AsNiO3 (R-3c)

This crystal was modelled from BiNiO3 (R3) by replacing Bi by La, then replacing La by As.

How was it computed?
Structure relaxed by PBEsol in the program VASP. Relaxed separately: the machine-learned potential MACE-MPA-0.

Computing times, on virtual CPUs of a shared server
Method | k-points | One run
PBEsol (VASP) | 8×8×8 | 2.7 min on 8 CPUs
MACE-MPA-0 | n/a | under 1 s on 1 CPU
One run is the wall time to compute the 10-atom cell from scratch, at fixed geometry with those k-points, plus any analysis of its bands, orbitals and charges, which differs between methods.

A machine-learned potential finds that this structure, once disturbed, distorts and gains at least 276 meV per atom. PBEsol often misses the gap of magnetic compounds like this one. Bulk AsNiO3 was computed with parallel spins. At its relaxed geometry under PBEsol, one antiparallel start ends about 25 meV per magnetic atom lower, so the moment, gap and stability given are not the ground state's.

Where are the atoms?
The crystal is trigonal (R-3c). Its primitive cell in fractional coordinates:
a, b, c = 5.467, 5.467, 5.467 Å; α, β, γ = 56.56°, 56.56°, 56.56°
O 0.2557 0.9085 0.6029
O 0.9085 0.6029 0.2557
O 0.6029 0.2557 0.9085
O 0.1029 0.4085 0.7557
O 0.7557 0.1029 0.4085
O 0.4085 0.7557 0.1029
Ni 0.5057 0.5057 0.5057
Ni 0.0057 0.0057 0.0057
As 0.2557 0.2557 0.2557
As 0.7557 0.7557 0.7557

What is known of its stability?
At 0 K, MACE-MPA-0 finds it unstable, with imaginary vibration at the zone centre (down to 277i cm⁻¹).

What does the calculation predict?
Formation energy (eV/atom): PBEsol gives −0.724
Spin moment per atom (μB): PBEsol gives 0.23
Volume per atom (Å³): PBEsol gives 10.63, MACE-MPA-0 gives 11.38
Bulk modulus (GPa): MACE-MPA-0 gives 132

It has no band gap in PBEsol, and the states at the Fermi level are mainly Ni d and O p. In GPAW, PBEsol gives a formation energy of −0.663 eV/atom. Local-orbital revPBE in the program SIESTA disagrees on the formation energy, giving −0.482 eV/atom.